Relaxed structures: BaPdO3

In BaPdO3, every Ba atom was replaced by Ca or Sr. Each began in the structure of BaPdO3, and the atoms and the lattice relaxed within its symmetry.

BaPdO3 (P63/mmc), unstable to distortion according to a learned potential, relaxed in PBEsol (Quantum ESPRESSO):
{"group": "P6_3/mmc", "cell": {"a": 5.655, "c": 5.285}, "sites": [["Ba", "2c", "1/3", "2/3", 0.25], ["O", "6h", 0.1557, 0.3114, 0.75], ["Pd", "2a", 0, 0, 0]]}

BaPdO3 (P63/mmc), unstable to distortion according to a learned potential, relaxed in BEEF-vdW (VASP):
{"group": "P6_3/mmc", "cell": {"a": 5.781, "c": 5.36}, "sites": [["Ba", "2c", "1/3", "2/3", 0.25], ["O", "6h", 0.1547, 0.3094, 0.75], ["Pd", "2a", 0, 0, 0]]}

BaPdO3 (P63/mmc), unstable to distortion according to a learned potential, relaxed in SCAN (VASP):
{"group": "P6_3/mmc", "cell": {"a": 5.696, "c": 5.244}, "sites": [["Ba", "2c", "1/3", "2/3", 0.25], ["O", "6h", 0.1546, 0.3092, 0.75], ["Pd", "2a", 0, 0, 0]]}

CaPdO3 (P63/mmc), unstable to distortion according to a learned potential, relaxed in PBEsol (Quantum ESPRESSO):
{"group": "P6_3/mmc", "cell": {"a": 5.199, "c": 5.363}, "sites": [["Ca", "2c", "1/3", "2/3", 0.25], ["O", "6h", 0.1655, 0.3311, 0.75], ["Pd", "2a", 0, 0, 0]]}

CaPdO3 (P63/mmc), unstable to distortion according to a learned potential, relaxed in r2SCAN (our DFT code):
{"group": "P6_3/mmc", "cell": {"a": 5.25, "c": 5.299}, "sites": [["Ca", "2c", "1/3", "2/3", 0.25], ["O", "6h", 0.1645, 0.3291, 0.75], ["Pd", "2a", 0, 0, 0]]}

CaPdO3 (P63/mmc), unstable to distortion according to a learned potential, relaxed in BEEF-vdW (VASP):
{"group": "P6_3/mmc", "cell": {"a": 5.335, "c": 5.393}, "sites": [["Ca", "2c", "1/3", "2/3", 0.25], ["O", "6h", 0.1645, 0.329, 0.75], ["Pd", "2a", 0, 0, 0]]}

CaPdO3 (P63/mmc), unstable to distortion according to a learned potential, relaxed in SCAN (VASP):
{"group": "P6_3/mmc", "cell": {"a": 5.24, "c": 5.289}, "sites": [["Ca", "2c", "1/3", "2/3", 0.25], ["O", "6h", 0.1647, 0.3295, 0.75], ["Pd", "2a", 0, 0, 0]]}

SrPdO3 (P63/mmc), unstable to distortion according to a learned potential, relaxed in BEEF-vdW (VASP):
{"group": "P6_3/mmc", "cell": {"a": 5.545, "c": 5.354}, "sites": [["O", "6h", 0.1604, 0.3207, 0.75], ["Pd", "2a", 0, 0, 0], ["Sr", "2c", "1/3", "2/3", 0.25]]}

SrPdO3 (P63/mmc), unstable to distortion according to a learned potential, relaxed in SCAN (VASP):
{"group": "P6_3/mmc", "cell": {"a": 5.452, "c": 5.243}, "sites": [["O", "6h", 0.1605, 0.321, 0.75], ["Pd", "2a", 0, 0, 0], ["Sr", "2c", "1/3", "2/3", 0.25]]}

SrPdO3 (P63/mmc), held on the lattice of BaPdO3, relaxed in HSE06 (our DFT code):
{"group": "P6_3/mmc", "cell": {"a": 5.705, "c": 5.244}, "sites": [["O", "6h", 0.1526, 0.3053, 0.75], ["Pd", "2a", 0, 0, 0], ["Sr", "2c", "1/3", "2/3", 0.25]]}

SrPdO3 (P63/mmc), held on the lattice of BaPdO3, relaxed in PBEsol (Quantum ESPRESSO):
{"group": "P6_3/mmc", "cell": {"a": 5.655, "c": 5.285}, "sites": [["O", "6h", 0.1564, 0.3127, 0.75], ["Pd", "2a", 0, 0, 0], ["Sr", "2c", "1/3", "2/3", 0.25]]}

SrPdO3 (P63/mmc), held on the lattice of BaPdO3, relaxed in r2SCAN (our DFT code):
{"group": "P6_3/mmc", "cell": {"a": 5.704, "c": 5.257}, "sites": [["O", "6h", 0.1551, 0.3103, 0.75], ["Pd", "2a", 0, 0, 0], ["Sr", "2c", "1/3", "2/3", 0.25]]}

SrPdO3 (P63/mmc), held on the lattice of BaPdO3, relaxed in BEEF-vdW (VASP):
{"group": "P6_3/mmc", "cell": {"a": 5.781, "c": 5.36}, "sites": [["O", "6h", 0.1555, 0.3109, 0.75], ["Pd", "2a", 0, 0, 0], ["Sr", "2c", "1/3", "2/3", 0.25]]}

SrPdO3 (P63/mmc), held on the lattice of BaPdO3, relaxed in SCAN (VASP):
{"group": "P6_3/mmc", "cell": {"a": 5.696, "c": 5.244}, "sites": [["O", "6h", 0.1553, 0.3106, 0.75], ["Pd", "2a", 0, 0, 0], ["Sr", "2c", "1/3", "2/3", 0.25]]}
